Relaxed structures: ScAl2N3

In ScAl2N3, a fraction x of the Sc atoms was replaced by In. Every composition used one cell of 12 atoms with 2 of these sites, and the atoms and the lattice relaxed.

ScInAl4N6 (Cm), relaxed in PBEsol (VASP):
{"group": "Cm", "cell": {"a": 11.866, "b": 3.232, "c": 7.667, "beta": 104.66}, "sites": [["Al", "2a", 0.0573, 0, 0.6004], ["Al", "2a", 0.1108, 0, 0.2249], ["Al", "2a", 0.2197, 0.5, 0.952], ["Al", "2a", 0.3909, 0, 0.2781], ["In", "2a", 0.4492, 0, 0.8908], ["N", "2a", 0.0224, 0.5, 0.1716], ["N", "2a", 0.0828, 0.5, 0.7468], ["N", "2a", 0.1721, 0, 0.4721], ["N", "2a", 0.2356, 0, 0.1], ["N", "2a", 0.3353, 0.5, 0.8274], ["N", "2a", 0.4103, 0.5, 0.4218], ["Sc", "2a", 0.2736, 0.5, 0.5542]]}

InAl2N3 (Cm), relaxed in PBEsol (VASP):
{"group": "Cm", "cell": {"a": 11.998, "b": 3.235, "c": 7.716, "beta": 105.16}, "sites": [["Al", "2a", 0.0578, 0, 0.6032], ["Al", "2a", 0.1111, 0, 0.224], ["Al", "2a", 0.2184, 0.5, 0.9518], ["Al", "2a", 0.3927, 0, 0.275], ["In", "2a", 0.2772, 0.5, 0.5499], ["In", "2a", 0.4484, 0, 0.8924], ["N", "2a", 0.0232, 0.5, 0.1721], ["N", "2a", 0.0799, 0.5, 0.7497], ["N", "2a", 0.1666, 0, 0.4704], ["N", "2a", 0.2358, 0, 0.1016], ["N", "2a", 0.3349, 0.5, 0.8322], ["N", "2a", 0.414, 0.5, 0.4177]]}
